Crystal record: Pd2CdHg3Al2 (Pm)

Pd2CdHg3Al2 was built from NiCd2Al (Pm; itself made from AuAl by substitution) by replacing Ni by Pd, then replacing 75% of the Cd by Hg in an ordered pattern.

We optimised the atoms and lattice with plane-wave PBEsol in Quantum ESPRESSO, keeping the symmetry. For comparison we relaxed it with the machine-learned potential MACE-MPA-0.

Computing times, on virtual CPUs of a shared server
Method | k-points | One run
PBEsol (Quantum ESPRESSO) | 6×12×6 | 1.8 min on 12 CPUs
r2SCAN (VASP) | 6×12×6 | not given
MACE-MPA-0 | n/a | under 1 s on 1 CPU
One run is the wall time to compute the 8-atom cell from scratch, at fixed geometry with those k-points, plus any analysis of its bands, orbitals and charges, which differs between methods.

The density of states is a broadened average over interpolated bands, and can be 20% or more from the value at the Fermi level itself. The k-mesh alone can make changes of about 3% in the density of states, so its trend here is hardly resolved.

The crystal is monoclinic (Pm). Its primitive cell in extended XYZ format, in Å:
8
Lattice="6.4933 0 -0.1742 0 3.4353 0 -0.3403 0 6.7119" pbc="T T T"
Al 3.548 1.718 5.429
Al 3.253 0 1.119
Pd 3.973 0 3.62
Pd 4.997 0 6.476
Hg 5.551 1.718 1.991
Hg 1.878 1.718 3
Hg 1.269 1.718 0.035
Cd 0.142 0 4.48

Property | PBEsol | MACE-MPA-0
Formation energy (eV/atom) | −0.251 | −0.203
Volume per atom (Å³) | 18.69 | 19.93
Bulk modulus (GPa) | n/a | 49
Density of states within 0.4 eV of E_F (states/eV per atom) | 0.34 | n/a

It has no band gap in PBEsol.

At 0 K, MACE-MPA-0 finds no imaginary vibration in a supercell of 16 atoms. Its PBEsol energy of mixing from PdCd2Al and PdHg2Al in the Pm structure is −13 meV/atom.